Computed properties of KBiAlTaO6 (P4mm)

This crystal was built from KLaAlTaO6 (P4mm) by replacing La by Bi.

We optimised the atoms and lattice with plane-wave PBE in VASP, keeping the symmetry. We then ran the hybrid HSE06@PBE (GPAW) on the result. For comparison we relaxed it with the machine-learned potential MACE-MPA-0.

Computing times, on virtual CPUs of a shared server
Method | k-points | One run
PBE (VASP) | 7×7×4 | not given
TPSS (VASP) | 7×7×4 | not given
HSE06@PBE (GPAW) | 4×4×2 | 2.3 min on 4 CPUs
MACE-MPA-0 | n/a | under 1 s on 1 CPU
One run is the wall time to compute the 10-atom cell from scratch, at fixed geometry with those k-points, plus any analysis of its bands, orbitals and charges, which differs between methods.

A machine-learned potential finds that this structure, once disturbed, distorts and gains at least 9 meV per atom. Spin-orbit coupling is left out of the properties listed below, though the crystal holds Bi.

{"space_group": "P4mm (No. 99)", "abc_angstrom": [3.962, 3.962, 7.828], "angles": [90, 90, 90], "sites": [["O", "2c", 0, 0.5, 0.996], ["O", "1a", 0, 0, 0.2576], ["O", "2c", 0, 0.5, 0.5224], ["O", "1a", 0, 0, 0.7469], ["Al", "1a", 0, 0, 0.4967], ["K", "1b", 0.5, 0.5, 0.2559], ["Bi", "1b", 0.5, 0.5, 0.6985], ["Ta", "1a", 0, 0, 0.0074]]}

Ta has 6 O at 1.96 to 2.04 Å; Al has 6 O at 1.87 to 1.99 Å; Bi has 4 O at 2.41 Å.

At 0 K, MACE-MPA-0 finds it unstable, with imaginary vibration at the zone centre (down to 71i cm⁻¹).

Band gap (eV): PBE gives 2.15, HSE06@PBE gives 3.95
Formation energy (eV/atom): PBE gives −2.346, MACE-MPA-0 gives −2.495
Volume per atom (Å³): PBE gives 12.29, MACE-MPA-0 gives 12.29

In PBE the gap is indirect; the valence edge is mainly O p; the conduction edge is mainly Ta d.